Orthorhombic Mo2AsP from first principles

The starting structure is that of MoAs (Pnma), with half of the As replaced by P in one ordered arrangement.

Structure relaxed by PBE in the program VASP. Relaxed separately: the machine-learned potential PET-OMat-S.

Computing times, on virtual CPUs of a shared server
Method | k-points | One run
PBE (VASP) | 11×6×6 | 4.8 min on 1 CPU
PET-OMat-S | n/a | under 1 s on 1 CPU
One run is the wall time to compute the 8-atom cell from scratch, at fixed geometry with those k-points, plus any analysis of its bands, orbitals and charges, which differs between methods.

The density of states is a broadened average over interpolated bands, and can be 20% or more from the value at the Fermi level itself. The formation energy's elemental references include orthorhombic P.

The crystal is orthorhombic (Pmc21). Its primitive cell in extended XYZ format, in Å:
8
Lattice="3.3147 0 0 0 6.3854 0 0 0 5.8781" pbc="T T T"
P 0 4.344 4.066
P 0 2.041 1.127
As 1.657 5.205 1.858
As 1.657 1.18 4.797
Mo 1.657 2.799 2.843
Mo 0 0.423 2.989
Mo 1.657 3.587 5.782
Mo 0 5.962 0.05

Formation energy (eV/atom): PBE gives −0.386, PET-OMat-S gives −0.391
Volume per atom (Å³): PBE gives 15.55, PET-OMat-S gives 15.56
Bulk modulus (GPa): PBE gives 180, PET-OMat-S gives 174
Density of states at E_F (states/eV per atom): PBE gives 0.59
Shear modulus (GPa): PBE gives 94, PET-OMat-S gives 82
Highest phonon at Γ (cm⁻¹): PBE gives 373, PET-OMat-S gives 374

It has no band gap in PBE, and the states at the Fermi level are mainly Mo d.

At 0 K, PBE finds no imaginary vibration at the zone centre.